Relaxed structures: SrMoO3

A uniaxial stress strained SrMoO3 along [001]. Positive strain is tensile. The atoms and the rest of the lattice relaxed, so that the only stress is the imposed one.

SrMoO3 (Imma), relaxed in PBEsol (our DFT code):
{"group": "Imma", "cell": {"a": 5.586, "b": 7.899, "c": 5.588}, "sites": [["Mo", "4a", 0, 0, 0], ["O", "4e", 0, 0.25, 0.0101], ["O", "8g", 0.25, 0.005, 0.75], ["Sr", "4e", 0, 0.25, 0.5]]}

SrMoO3 (Imma), relaxed in OFR2 (VASP):
{"group": "Imma", "cell": {"a": 5.603, "b": 7.924, "c": 5.605}, "sites": [["Mo", "4a", 0, 0, 0], ["O", "4e", 0, 0.25, 0.0106], ["O", "8g", 0.25, 0.0053, 0.75], ["Sr", "4e", 0, 0.25, 0.5]]}

SrMoO3 (Imma), -0.75% uniaxial strain along [001], relaxed in PBEsol (our DFT code):
{"group": "Imma", "cell": {"a": 5.608, "b": 7.909, "c": 5.546}, "sites": [["Mo", "4a", 0, 0, 0], ["O", "4e", 0, 0.25, 0.0072], ["O", "8g", 0.25, 0.0036, 0.75], ["Sr", "4e", 0, 0.25, 0.5002]]}

SrMoO3 (Imma), -0.75% uniaxial strain along [001], relaxed in r2SCAN (VASP):
{"group": "Imma", "cell": {"a": 5.643, "b": 7.965, "c": 5.582}, "sites": [["Mo", "4a", 0, 0, 0], ["O", "4e", 0, 0.25, 0.0029], ["O", "8g", 0.25, 0.0014, 0.75], ["Sr", "4e", 0, 0.25, 0.5001]]}

SrMoO3 (Imma), +0.75% uniaxial strain along [001], relaxed in PBEsol (our DFT code):
{"group": "Imma", "cell": {"a": 5.563, "b": 7.889, "c": 5.63}, "sites": [["Mo", "4a", 0, 0, 0], ["O", "4e", 0, 0.25, 0.015], ["O", "8g", 0.25, 0.0074, 0.75], ["Sr", "4e", 0, 0.25, 0.4997]]}

SrMoO3 (Imma), +0.75% uniaxial strain along [001], relaxed in r2SCAN (VASP):
{"group": "Imma", "cell": {"a": 5.604, "b": 7.941, "c": 5.667}, "sites": [["Mo", "4a", 0, 0, 0], ["O", "4e", 0, 0.25, 0.0115], ["O", "8g", 0.25, 0.0057, 0.75], ["Sr", "4e", 0, 0.25, 0.4998]]}

SrMoO3 (Imma), +1.5% uniaxial strain along [001], relaxed in PBEsol (our DFT code):
{"group": "Imma", "cell": {"a": 5.541, "b": 7.878, "c": 5.672}, "sites": [["Mo", "4a", 0, 0, 0], ["O", "4e", 0, 0.25, 0.0178], ["O", "8g", 0.25, 0.0088, 0.75], ["Sr", "4e", 0, 0.25, 0.4992]]}

SrMoO3 (Imma), +1.5% uniaxial strain along [001], relaxed in r2SCAN (VASP):
{"group": "Imma", "cell": {"a": 5.584, "b": 7.929, "c": 5.709}, "sites": [["Mo", "4a", 0, 0, 0], ["O", "4e", 0, 0.25, 0.0139], ["O", "8g", 0.25, 0.0069, 0.75], ["Sr", "4e", 0, 0.25, 0.4994]]}

SrMoO3 (Imma), +1.5% uniaxial strain along [001], relaxed in OFR2 (VASP):
{"group": "Imma", "cell": {"a": 5.557, "b": 7.896, "c": 5.692}, "sites": [["Mo", "4a", 0, 0, 0], ["O", "4e", 0, 0.25, 0.0244], ["O", "8g", 0.25, 0.0122, 0.75], ["Sr", "4e", 0, 0.25, 0.4992]]}

SrMoO3 (Imma), +1.5% uniaxial strain along [001], other dimensions held, relaxed in PBEsol (our DFT code):
{"group": "Imma", "cell": {"a": 5.585, "b": 7.899, "c": 5.672}, "sites": [["Mo", "4a", 0, 0, 0], ["O", "4e", 0, 0.25, 0.0101], ["O", "8g", 0.25, 0.005, 0.75], ["Sr", "4e", 0, 0.25, 0.4997]]}

SrMoO3 (Imma), +1.5% uniaxial strain along [001], other dimensions held, relaxed in r2SCAN (VASP):
{"group": "Imma", "cell": {"a": 5.624, "b": 7.954, "c": 5.709}, "sites": [["Mo", "4a", 0, 0, 0], ["O", "4e", 0, 0.25, 0.0098], ["O", "8g", 0.25, 0.0049, 0.75], ["Sr", "4e", 0, 0.25, 0.4997]]}
